Relaxed structures: FeAsO4

Films of FeAsO4 with (100) faces were cut to different thicknesses. Each has the bulk's composition, and bare surfaces. Indices refer to the conventional cell of the ordered crystal (Pmn21). The in-plane lattice was held at the bulk's, and all atoms relaxed.

The (100) surface of FeAsO4 (Pmn21), 5.8 Å film, spin-polarized, not the ground state, relaxed in r2SCAN (VASP):
12
Lattice="4.8969 0 0 0 4.6985 0 0 0 18.5343" pbc="T T F"
O 0.763 3.523 6.573
O 1.424 1.295 7.665
O 3.295 3.8 7.707
As 1.71 4.345 7.713
Fe 4.709 2.494 7.912
O 0.895 3.725 9.157
O 4.002 1.376 9.378
Fe 0.188 0.144 10.622
O 1.602 1.451 10.828
As 3.187 1.996 10.821
O 3.473 3.644 10.87
O 4.134 1.174 11.961

The (100) surface of FeAsO4 (Pmn21), 5.8 Å film, spin-polarized, not the ground state, relaxed in PBEsol (GPAW):
12
Lattice="4.9196 0 0 0 4.7182 0 0 0 18.5343" pbc="T T F"
O 0.759 3.531 6.558
O 1.426 1.313 7.635
O 3.319 3.819 7.695
As 1.713 4.365 7.711
Fe 4.725 2.5 7.902
O 0.894 3.735 9.17
O 4.026 1.376 9.365
Fe 0.195 0.141 10.632
O 1.601 1.46 10.839
As 3.207 2.006 10.823
O 3.494 3.672 10.9
O 4.161 1.172 11.976

The (100) surface of FeAsO4 (Pmn21), 8.7 Å film, spin-polarized, not the ground state, relaxed in r2SCAN (VASP):
18
Lattice="4.8969 0 0 0 4.6985 0 0 0 21.4431" pbc="T T F"
O 0.769 3.51 6.573
O 1.443 1.284 7.648
O 3.305 3.781 7.691
As 1.722 4.334 7.707
Fe 4.724 2.475 7.912
O 0.91 3.71 9.148
O 4.054 1.374 9.414
Fe 0.268 0.022 10.722
O 1.61 1.414 10.722
As 3.15 2.06 10.722
O 3.419 3.715 10.722
O 4.054 1.374 12.029
O 0.91 3.71 12.295
Fe 4.724 2.475 13.532
As 1.722 4.334 13.736
O 1.443 1.284 13.795
O 3.305 3.781 13.752
O 0.769 3.51 14.871

The (100) surface of FeAsO4 (Pmn21), 8.7 Å film, spin-polarized, not the ground state, relaxed in PBEsol (GPAW):
18
Lattice="4.9196 0 0 0 4.7182 0 0 0 21.4431" pbc="T T F"
O 0.769 3.515 6.55
O 1.443 1.299 7.619
O 3.333 3.802 7.668
As 1.728 4.351 7.699
Fe 4.742 2.482 7.895
O 0.914 3.714 9.153
O 4.078 1.377 9.401
Fe 0.27 0.026 10.722
O 1.612 1.416 10.722
As 3.168 2.077 10.722
O 3.435 3.751 10.722
O 4.078 1.377 12.042
O 0.914 3.714 12.29
Fe 4.742 2.482 13.548
As 1.728 4.351 13.744
O 1.443 1.299 13.824
O 3.333 3.802 13.775
O 0.769 3.515 14.894

The (100) surface of FeAsO4 (Pmn21), 11.6 Å film, spin-polarized, not the ground state, relaxed in r2SCAN (VASP):
24
Lattice="4.8969 0 0 0 4.6985 0 0 0 24.352" pbc="T T F"
O 0.755 3.504 6.575
O 1.429 1.278 7.647
O 3.29 3.773 7.692
As 1.708 4.327 7.71
Fe 4.71 2.468 7.911
O 0.893 3.704 9.151
O 4.043 1.367 9.415
Fe 0.251 0.012 10.724
O 1.598 1.403 10.705
As 3.136 2.055 10.719
O 3.397 3.711 10.71
O 4.039 1.364 12.024
O 0.858 3.713 12.328
O 1.499 1.362 13.642
Fe 4.646 2.361 13.628
O 3.299 3.753 13.647
As 1.761 4.404 13.633
O 0.853 3.716 14.937
O 4.004 1.354 15.201
Fe 0.187 0.118 16.441
As 3.189 1.978 16.642
O 1.607 1.424 16.66
O 3.468 3.627 16.705
O 4.142 1.155 17.777

The (100) surface of FeAsO4 (Pmn21), 11.6 Å film, spin-polarized, not the ground state, relaxed in PBEsol (GPAW):
24
Lattice="4.9196 0 0 0 4.7182 0 0 0 24.352" pbc="T T F"
O 0.751 3.509 6.546
O 1.427 1.292 7.609
O 3.316 3.794 7.662
As 1.711 4.344 7.695
Fe 4.725 2.473 7.888
O 0.895 3.708 9.149
O 4.064 1.368 9.393
Fe 0.251 0.016 10.718
O 1.596 1.407 10.696
As 3.152 2.07 10.712
O 3.412 3.744 10.704
O 4.061 1.362 12.027
O 0.858 3.721 12.325
O 1.508 1.385 13.648
Fe 4.668 2.375 13.634
As 1.767 4.43 13.64
O 3.323 3.766 13.656
O 0.855 3.727 14.959
O 4.025 1.349 15.203
Fe 0.195 0.114 16.464
O 1.604 1.435 16.69
As 3.209 1.985 16.657
O 3.492 3.651 16.743
O 4.168 1.15 17.806
